Crystal record: Hf2Zr4C3N3 (C2/m)

Hf2Zr4C3N3 was built from Zr2CN (C2/m; itself made from ZrN by substitution) by replacing 33.3% of the Zr by Hf in an ordered pattern.

The geometry is from LDA (VASP, 520 eV cutoff) under symmetry constraints. Values from the machine-learned potential MACE-MPA-0 follow a separate relaxation.

Computing times, on virtual CPUs of a shared server
Method | k-points | One run
LDA (VASP) | 10×10×5 | 2.5 min on 8 CPUs
MACE-MPA-0 | n/a | under 1 s on 1 CPU
One run is the wall time to compute the 12-atom cell from scratch, at fixed geometry with those k-points, plus any analysis of its bands, orbitals and charges, which differs between methods.

The density of states is a broadened average over interpolated bands, and can be 20% or more from the value at the Fermi level itself. The formation energy's elemental references include diamond-cubic C.

The crystal is monoclinic (C2/m). Its primitive cell in POSCAR format:
Hf2Zr4C3N3
1.0
-3.1885 0 0
1.5942 -6.0766 -0.0018
0 2.3129 7.3831
C N Zr Hf
3 3 4 2
Direct
0 0 0
0.1621 0.3242 0.8255
0.8379 0.6758 0.1745
0.6629 0.3258 0.3344
0.3371 0.6742 0.6656
0.5 0 0.5
0.64 0.28 0.0293
0.36 0.72 0.9707
0.3086 0.6173 0.3609
0.6914 0.3827 0.6391
0.0312 0.0623 0.3073
0.9688 0.9377 0.6927

Property | LDA | MACE-MPA-0
Formation energy (eV/atom) | −1.464 | −1.277
Volume per atom (Å³) | 11.92 | 12.53
Bulk modulus (GPa) | n/a | 240
Density of states within 0.4 eV of E_F (states/eV per atom) | 0.27 | n/a

It has no band gap in LDA, and the states at the Fermi level are mainly Zr d, C p and Hf d.

At 0 K, MACE-MPA-0 finds no imaginary vibration in a supercell of 24 atoms. Its LDA energy of mixing from Zr2CN and Hf2CN in the C2/m structure is +3 meV/atom.